Relaxed structures: SrAg2Si2

In SrAg2Si2, every Ag atom was replaced by Li, In or Hg. Each began in the structure of SrAg2Si2, and the atoms and the lattice relaxed within its symmetry.

SrLi2Si2 (I4/mmm), relaxed in PBE (VASP):
{"group": "I4/mmm", "cell": {"a": 4.356, "c": 11.186}, "sites": [["Li", "4d", 0, 0.5, 0.25], ["Si", "4e", 0, 0, 0.3972], ["Sr", "2a", 0, 0, 0]]}

SrIn2Si2 (I4/mmm), unstable to distortion according to a learned potential, relaxed in PBE (VASP):
{"group": "I4/mmm", "cell": {"a": 5.034, "c": 9.888}, "sites": [["In", "4d", 0, 0.5, 0.25], ["Si", "4e", 0, 0, 0.3781], ["Sr", "2a", 0, 0, 0]]}

SrHg2Si2 (I4/mmm), relaxed in r2SCAN (VASP):
{"group": "I4/mmm", "cell": {"a": 4.697, "c": 10.361}, "sites": [["Hg", "4d", 0, 0.5, 0.25], ["Si", "4e", 0, 0, 0.388], ["Sr", "2a", 0, 0, 0]]}

SrHg2Si2 (I4/mmm), relaxed in PBE (VASP):
{"group": "I4/mmm", "cell": {"a": 4.738, "c": 10.469}, "sites": [["Hg", "4d", 0, 0.5, 0.25], ["Si", "4e", 0, 0, 0.3884], ["Sr", "2a", 0, 0, 0]]}

SrIn2Si2 (I4/mmm), held on the lattice of SrAg2Si2, relaxed in r2SCAN (VASP):
{"group": "I4/mmm", "cell": {"a": 4.39, "c": 10.481}, "sites": [["In", "4d", 0, 0.5, 0.25], ["Si", "4e", 0, 0, 0.3918], ["Sr", "2a", 0, 0, 0]]}

SrIn2Si2 (I4/mmm), held on the lattice of SrAg2Si2, relaxed in PBE (VASP):
{"group": "I4/mmm", "cell": {"a": 4.418, "c": 10.518}, "sites": [["In", "4d", 0, 0.5, 0.25], ["Si", "4e", 0, 0, 0.3922], ["Sr", "2a", 0, 0, 0]]}
